Crystal record: Sn6BiAs (R3m)

This crystal was modelled from Sb (R-3m) by replacing 25% of the Sb by Bi in an ordered pattern, then replacing 50% of the Bi by As in an ordered pattern, then replacing Sb by Sn.

How was it computed?
Structure relaxed by PBEsol in the program VASP. Relaxed separately: the machine-learned potential PET-OMat-S.

Computing times, on virtual CPUs of a shared Intel Xeon server
Method | k-points | One run
PBEsol (VASP) | 6×6×6 | 3 min on 1 CPU
r2SCAN+rVV10 (VASP) | 6×6×6 | 7.8 min on 2 CPUs
HSE06 (VASP) | 3×3×3 | 4.4 min on 8 CPUs
PET-OMat-S | n/a | under 1 s on 1 CPU
One run is the wall time to compute the 8-atom cell from scratch, at fixed geometry with those k-points, plus any analysis of its bands, orbitals and charges, which differs between methods.

An atom moved by 0.9 Å as the cell relaxed, so its bonds may not be those that it was built with. The density of states is a broadened average over interpolated bands, and can be 20% or more from the value at the Fermi level itself.

What does the calculation predict?
Method | Formation energy (eV/atom) | Volume per atom (Å³) | Density of states at E_F (states/eV per atom)
PBEsol | 0.003 | 27.34 | 0.43
PET-OMat-S | 0.047 | 29.43 | n/a

It has no band gap in PBEsol.

What is known of its stability?
At 0 K, PET-OMat-S finds a vibration that is very soft or unstable.

Where are the atoms?
{"space_group": "R3m (No. 160, hexagonal axes)", "abc_angstrom": [8.644, 8.644, 10.14], "angles": [90, 90, 120], "sites": [["Sn", "9b", 0.5283, 0.0565, 0.2247], ["As", "3a", 0, 0, 0.2944], ["Sn", "9b", 0.1405, 0.281, 0.1196], ["Bi", "3a", 0, 0, 0.6727]]}